Relaxed structures: Pb7Se4Te3

One point defect at a time was put into Pb7Se4Te3: Se-on-Pb antisite (site 2 of 7); Te interstitial. The perfect cell has 42 atoms. Its lattice was held, and the atoms relaxed.

Pb7Se4Te3 (Cm), relaxed in HSE06:
{"group": "Cm", "cell": {"a": 7.737, "b": 4.467, "c": 25.663, "beta": 95.77}, "sites": [["Pb", "2a", 0.0016, 0, 0.0047], ["Pb", "2a", 0.0722, 0.5, 0.7166], ["Pb", "2a", 0.1431, 0, 0.4291], ["Pb", "2a", 0.2135, 0.5, 0.1405], ["Pb", "2a", 0.2899, 0, 0.8693], ["Pb", "2a", 0.3546, 0.5, 0.5639], ["Pb", "2a", 0.4253, 0, 0.2759], ["Se", "2a", 0.0694, 0, 0.2086], ["Se", "2a", 0.1456, 0.5, 0.9366], ["Se", "2a", 0.3575, 0, 0.0726], ["Se", "2a", 0.4988, 0, 0.4966], ["Te", "2a", 0.2134, 0, 0.6404], ["Te", "2a", 0.2842, 0.5, 0.3526], ["Te", "2a", 0.431, 0.5, 0.7927]]}

Pb7Se4Te3 (Cm), relaxed in r2SCAN:
{"group": "Cm", "cell": {"a": 7.753, "b": 4.476, "c": 25.69, "beta": 95.77}, "sites": [["Pb", "2a", 0.0016, 0, 0.0049], ["Pb", "2a", 0.0722, 0.5, 0.7167], ["Pb", "2a", 0.143, 0, 0.429], ["Pb", "2a", 0.2134, 0.5, 0.1404], ["Pb", "2a", 0.29, 0, 0.8698], ["Pb", "2a", 0.3545, 0.5, 0.5637], ["Pb", "2a", 0.4252, 0, 0.2756], ["Se", "2a", 0.0694, 0, 0.2083], ["Se", "2a", 0.1458, 0.5, 0.9369], ["Se", "2a", 0.3576, 0, 0.0726], ["Se", "2a", 0.4988, 0, 0.4964], ["Te", "2a", 0.2134, 0, 0.6403], ["Te", "2a", 0.2841, 0.5, 0.3524], ["Te", "2a", 0.4311, 0.5, 0.793]]}

A neutral Se-on-Pb antisite (site 2 of 7) in Pb7Se4Te3 (Cm), 42-atom cell, spin-polarized, relaxed in HSE06:
42
Lattice="-6.7003 -3.8684 0 6.7003 -3.8684 0 2.2334 1.2895 25.5332" pbc="T T T"
Pb -6.628 -3.827 0.067
Pb -2.187 -3.837 0.074
Pb 2.284 -3.844 0.074
Se 0.002 -5.166 1.903
Se 2.227 -1.283 1.903
Se -2.216 -1.279 1.992
Pb 4.508 -2.578 3.536
Pb -4.415 -2.549 3.544
Pb 0.021 -2.544 3.536
Se -2.248 -3.872 5.403
Se 2.223 -3.88 5.403
Se -0.018 -0.011 5.399
Pb 0.013 -5.148 6.995
Pb -2.224 -1.284 6.994
Pb 2.248 -1.284 6.995
Te -4.496 -2.596 9.061
Te -0.027 -2.595 9.058
Te 4.44 -2.594 9.058
Pb -2.235 -3.874 10.899
Pb 2.227 -3.867 10.899
Pb -0.001 -0.001 10.899
Se -0.043 -5.19 12.744
Se -2.284 -1.319 12.738
Se 2.184 -1.311 12.744
Pb -4.459 -2.574 14.305
Pb -0.01 -2.588 14.354
Pb 4.454 -2.583 14.354
Te -2.299 -3.901 16.385
Te 2.172 -3.909 16.385
Te -0.055 -0.032 16.405
Pb -2.165 -1.25 18.181
Pb -0.078 -5.097 18.265
Pb 2.247 -1.388 18.265
Te -0.053 -2.614 20.229
Te 4.41 -2.607 20.229
Te -4.603 -2.657 20.366
Se 0.218 0.126 21.629
Pb -2.158 -3.886 22.319
Pb 2.256 -3.795 22.319
Se -2.292 -1.323 23.948
Se 0.004 -5.02 24.022
Se 2.355 -1.355 24.022

A neutral Se-on-Pb antisite (site 2 of 7) in Pb7Se4Te3 (Cm), 42-atom cell, spin-polarized, relaxed in PBEsol:
42
Lattice="-6.6261 -3.8256 0 6.6261 -3.8256 0 2.2087 1.2752 25.2258" pbc="T T T"
Pb -6.563 -3.789 0.058
Pb -2.185 -3.796 0.068
Pb 2.246 -3.82 0.068
Se 0.018 -5.1 1.842
Se 2.218 -1.26 1.842
Se -2.167 -1.251 1.879
Pb -4.383 -2.53 3.492
Pb 0.018 -2.53 3.489
Pb 4.443 -2.545 3.489
Se -2.206 -3.824 5.285
Se 2.212 -3.824 5.285
Se 0.003 0.002 5.281
Pb 0.008 -5.096 6.909
Pb -2.203 -1.272 6.906
Pb 2.217 -1.271 6.909
Te -4.434 -2.56 8.918
Te -0.019 -2.558 8.916
Te 4.402 -2.563 8.916
Pb -2.216 -3.836 10.793
Pb 2.196 -3.827 10.793
Pb -0.006 -0.003 10.792
Se -0.038 -5.124 12.569
Se -2.249 -1.299 12.56
Se 2.17 -1.297 12.569
Pb -4.421 -2.552 14.169
Pb -0.022 -2.558 14.208
Pb 4.4 -2.565 14.208
Te -2.271 -3.854 16.18
Te 2.153 -3.865 16.18
Te -0.049 -0.028 16.221
Pb -2.17 -1.253 18.026
Pb -0.072 -5.042 18.106
Pb 2.224 -1.367 18.106
Te 4.397 -2.591 20.018
Te -0.046 -2.548 20.018
Te -4.603 -2.658 20.182
Se 0.177 0.102 21.612
Pb -2.157 -3.844 22.036
Pb 2.218 -3.772 22.036
Se -2.171 -1.253 23.582
Se 0.018 -5.021 23.694
Se 2.287 -1.3 23.694

A neutral Se-on-Pb antisite (site 2 of 7) in Pb7Se4Te3 (Cm), 42-atom cell, spin-polarized, relaxed in r2SCAN:
42
Lattice="-6.7147 -3.8767 0 6.7147 -3.8767 0 2.2382 1.2922 25.5595" pbc="T T T"
Pb 2.296 -3.859 0.076
Pb -6.643 -3.835 0.065
Pb -2.194 -3.836 0.076
Se 0.004 -5.178 1.904
Se 2.232 -1.284 1.904
Se -2.217 -1.28 1.988
Pb -4.427 -2.556 3.542
Pb 0.026 -2.551 3.535
Pb 4.518 -2.578 3.535
Se -2.252 -3.88 5.399
Se 2.229 -3.887 5.399
Se -0.016 -0.009 5.395
Pb 0.014 -5.159 6.993
Pb -2.228 -1.286 6.992
Pb 2.254 -1.286 6.993
Te -4.505 -2.601 9.064
Te -0.027 -2.6 9.061
Te 4.449 -2.6 9.061
Pb -2.239 -3.883 10.91
Pb 2.232 -3.875 10.91
Pb -0.001 0 10.909
Se -2.291 -1.323 12.748
Se -0.046 -5.202 12.755
Se 2.187 -1.315 12.755
Pb -4.47 -2.58 14.319
Pb -0.012 -2.595 14.367
Pb 4.461 -2.589 14.367
Te -2.308 -3.911 16.403
Te 2.173 -3.92 16.403
Te -0.061 -0.035 16.419
Pb -2.174 -1.255 18.212
Pb -0.081 -5.114 18.292
Pb 2.245 -1.39 18.292
Te -0.057 -2.63 20.256
Te 4.408 -2.611 20.256
Te -4.604 -2.658 20.395
Se 0.235 0.135 21.687
Pb -2.163 -3.896 22.346
Pb 2.259 -3.802 22.346
Se -2.284 -1.318 23.97
Se 0.004 -5.033 24.056
Se 2.358 -1.357 24.056

A neutral Te interstitial in Pb7Se4Te3 (Cm), 42-atom cell, relaxed in HSE06:
43
Lattice="-6.7003 -3.8684 0 6.7003 -3.8684 0 2.2334 1.2895 25.5332" pbc="T T T"
Pb -2.231 -3.864 0.107
Pb 2.223 -3.874 0.106
Pb 0.005 0 0.107
Se -0.001 -5.158 1.825
Se -2.231 -1.288 1.832
Se 2.236 -1.288 1.832
Pb -4.467 -2.583 3.458
Pb -0.004 -2.577 3.458
Pb 4.464 -2.581 3.458
Se -2.257 -3.852 5.186
Se 2.258 -3.854 5.187
Se 0.002 -0.029 5.186
Pb -0.002 -5.159 6.762
Pb 4.462 -5.16 6.817
Pb 2.23 -1.293 6.817
Te 2.16 -6.406 8.741
Te -0.001 -2.664 8.741
Te 4.539 -2.537 8.746
Pb -2.44 -3.76 10.676
Pb 2.421 -3.76 10.668
Pb -0.009 -0.233 10.676
Se -0.009 -5.163 11.406
Se -2.231 -1.291 12.686
Se 2.233 -1.287 12.686
Te 0.006 -5.155 13.899
Pb -4.115 -2.781 14.582
Pb 4.118 -2.78 14.57
Pb 0.001 -2.173 14.582
Te -2.127 -3.923 16.666
Te 2.133 -3.926 16.658
Te 6.706 -3.748 16.666
Pb -2.231 -1.288 18.462
Pb 2.236 -1.288 18.462
Pb 0.003 -5.156 18.611
Te -4.438 -2.594 20.441
Te 4.445 -2.591 20.442
Te 0.002 -2.546 20.441
Pb -2.218 -3.875 22.303
Pb 2.22 -3.876 22.301
Pb 6.702 -3.852 22.303
Se 0.003 -5.156 24.016
Se 4.468 -5.156 24.003
Se 2.236 -1.289 24.003

A neutral Te interstitial in Pb7Se4Te3 (Cm), 42-atom cell, relaxed in PBEsol:
43
Lattice="-6.6261 -3.8256 0 6.6261 -3.8256 0 2.2087 1.2752 25.2258" pbc="T T T"
Pb -2.21 -3.815 0.13
Pb 2.199 -3.831 0.13
Pb 0.009 -0.007 0.13
Se -0.005 -5.104 1.787
Se 4.419 -5.098 1.794
Se 2.212 -1.276 1.794
Pb 2.204 -6.376 3.429
Pb -0.002 -2.554 3.429
Pb 4.419 -2.549 3.433
Se -2.233 -3.809 5.099
Se 2.229 -3.814 5.1
Se 0.002 -0.029 5.099
Pb -0.002 -5.102 6.661
Pb -2.211 -1.276 6.75
Pb 2.207 -1.277 6.75
Te 2.128 -6.332 8.616
Te -0.002 -2.642 8.616
Te 4.496 -2.505 8.625
Pb -2.448 -3.693 10.581
Pb 2.435 -3.695 10.583
Pb -0.005 -0.274 10.581
Se -0.01 -5.106 11.175
Se -2.206 -1.276 12.514
Se 2.209 -1.272 12.514
Te 0.011 -5.094 13.691
Pb -4.071 -2.745 14.421
Pb 4.086 -2.742 14.419
Pb 0.005 -2.154 14.421
Te -2.078 -3.897 16.447
Te 2.079 -3.9 16.435
Te 6.63 -3.677 16.447
Pb 4.418 -5.098 18.243
Pb 2.211 -1.276 18.243
Pb 0.002 -5.099 18.435
Te -4.377 -2.575 20.19
Te 4.38 -2.572 20.191
Te -0.001 -2.503 20.19
Pb -2.187 -3.836 22.069
Pb 2.187 -3.838 22.065
Pb 6.628 -3.802 22.069
Se 0.002 -5.1 23.728
Se -2.21 -1.275 23.702
Se 2.208 -1.276 23.702

A neutral Te interstitial in Pb7Se4Te3 (Cm), 42-atom cell, relaxed in r2SCAN:
43
Lattice="-6.7147 -3.8767 0 6.7147 -3.8767 0 2.2382 1.2922 25.5595" pbc="T T T"
Pb -2.236 -3.872 0.111
Pb 2.228 -3.882 0.11
Pb 0.005 -0.001 0.111
Se -0.001 -5.17 1.83
Se -2.236 -1.291 1.837
Se 2.24 -1.291 1.837
Pb -4.477 -2.588 3.455
Pb -0.003 -2.583 3.455
Pb 4.474 -2.586 3.455
Se -2.262 -3.861 5.182
Se 2.262 -3.863 5.184
Se 0.002 -0.028 5.182
Pb -0.002 -5.17 6.757
Pb 4.472 -5.17 6.807
Pb 2.235 -1.295 6.807
Te 2.17 -6.423 8.737
Te -0.001 -2.663 8.737
Te 4.543 -2.546 8.743
Pb -2.44 -3.77 10.676
Pb 2.422 -3.771 10.67
Pb -0.008 -0.228 10.676
Se -0.009 -5.174 11.425
Se -2.235 -1.294 12.689
Se 2.238 -1.289 12.689
Te 0.008 -5.165 13.928
Pb -4.114 -2.791 14.58
Pb 4.121 -2.79 14.57
Pb 0.002 -2.167 14.58
Te -2.144 -3.925 16.694
Te 2.15 -3.927 16.686
Te 6.72 -3.771 16.694
Pb -2.236 -1.291 18.493
Pb 2.24 -1.292 18.493
Pb 0.003 -5.167 18.63
Te -4.452 -2.598 20.478
Te 0.001 -2.556 20.478
Te 4.458 -2.595 20.479
Pb -2.224 -3.883 22.339
Pb 2.225 -3.884 22.337
Pb 6.716 -3.861 22.339
Se 4.477 -5.168 24.041
Se 2.24 -1.292 24.041
Se 0.003 -5.167 24.054
